ScGa3O6 (P-3m1)

ScGa3O6 was modelled from ScIn3O6 (P-3m1; itself made from ScGaO3 by substitution) by replacing In by Ga.

Structure relaxed by PBE in the program VASP. Also run on that structure: the hybrid HSEsol (VASP). Relaxed separately: the machine-learned potential MACE-MPA-0.

Computing times, on virtual CPUs of a shared server
Method | k-points | One run
PBE (VASP) | 8×8×2 | 1.7 min on 1 CPU
HSEsol (VASP) | 4×4×1 | 5.7 min on 2 CPUs
MACE-MPA-0 | n/a | under 1 s on 1 CPU
One run is the wall time to compute the 10-atom cell from scratch, at fixed geometry with those k-points, plus any analysis of its bands, orbitals and charges, which differs between methods.

Property | Method and value
Band gap (eV) | PBE gives 2.15, HSEsol gives 3.69
Formation energy (eV/atom) | PBE gives −2.216, MACE-MPA-0 gives −2.375
Volume per atom (Å³) | PBE gives 11.04, MACE-MPA-0 gives 11.00
Bulk modulus (GPa) | MACE-MPA-0 gives 174
Harmonic-mean electron mass (m_e) | PBE gives 0.284
Harmonic-mean hole mass (m_e) | PBE gives 0.70

In PBE the gap is direct; the valence edge is mainly O p; the conduction edge is mainly Ga s and O s.

At 0 K, MACE-MPA-0 finds no imaginary vibration in a supercell of 40 atoms.

data_ScGa3O6
_symmetry_space_group_name_H-M 'P-3m1'
_symmetry_Int_Tables_number 164
_cell_length_a 3.256
_cell_length_b 3.256
_cell_length_c 12.024
_cell_angle_alpha 90
_cell_angle_beta 90
_cell_angle_gamma 120
loop_
_atom_site_label
_atom_site_fract_x
_atom_site_fract_y
_atom_site_fract_z
O1 0.3333 0.6667 0.4207
O2 0 0 0.2513
O3 0.3333 0.6667 0.0853
Sc1 0 0 0
Ga1 0 0 0.5
Ga2 0.3333 0.6667 0.2523

Sc has 6 O at 2.14 Å.